Mg2Nb2Zr (I4/mmm)

This crystal was derived from Mg2Hf2Zr (I4/mmm) by replacing Hf by Nb.

We optimised the atoms and lattice with plane-wave r2SCAN, keeping the symmetry. For comparison we relaxed it with the hybrid HSE06, PBEsol and the machine-learned potential PET-OMAD-S.

Computing times, on virtual CPUs of a shared Intel Xeon server
Method | k-points | One run
r2SCAN | 12×12×12 | 2.6 min on 1 CPU
PBEsol | 12×12×12 | 1.9 min on 1 CPU
HSE06 | 10×10×10 | 61 s on 8 CPUs
PET-OMAD-S | n/a | under 1 s on 1 CPU
PBEsol+DMFT (w2dynamics) | 12×12×12 | not given
One run is the wall time to compute the 5-atom cell from scratch, at fixed geometry with those k-points, plus any analysis of its bands, orbitals and charges, which differs between methods. DMFT's k-points and times are for primitive cells, which can have fewer atoms, and one run covers its bands and all the iterations of its loop.

A machine-learned potential finds that this structure, once disturbed, distorts and gains at least 23 meV per atom. HSE06 tends to make a metal's bands too wide and its moments too large, so a GGA is often nearer to measurement. The density of states is a broadened average over interpolated bands, and can be 20% or more from the value at the Fermi level itself.

The crystal is tetragonal (I4/mmm). Its primitive cell in extended XYZ format, in Å:
5
Lattice="0 -2.8828 0 -2.8828 0 0 1.4414 -1.4414 -12.1283" pbc="T T T"
Mg -1.441 -1.441 -7.328
Mg 0 -2.883 -4.801
Zr 0 0 0
Nb -1.441 -1.441 -2.436
Nb 0 -2.883 -9.692

Method | Formation energy (eV/atom) | Volume per atom (Å³) | Density of states at E_F (states/eV per atom) | Highest phonon at Γ (cm⁻¹)
r2SCAN | 0.157 | 20.16 | 0.85 | 249
HSE06 | 0.179 | 20.18 | 0.73 | n/a
PBEsol | 0.171 | 19.59 | 0.90 | 247
PET-OMAD-S | 0.178 | 19.62 | n/a | 239

It has no band gap in r2SCAN, and the states at the Fermi level are mainly Nb d and Zr d. It has none in HSE06 either. Dynamical mean-field theory (PBEsol+DMFT in w2dynamics; U = 3 eV and J = 0.48 eV on Nb d) describes the paramagnet at 600 K. Such results depend on U and J. The paramagnet is a Fermi liquid. It has a mass enhancement of 1.1 and no large unscreened d moment.

At 0 K, r2SCAN finds no imaginary vibration at the zone centre, though PBEsol finds almost no stiffness against one strain. In r2SCAN it is unstable against its elements.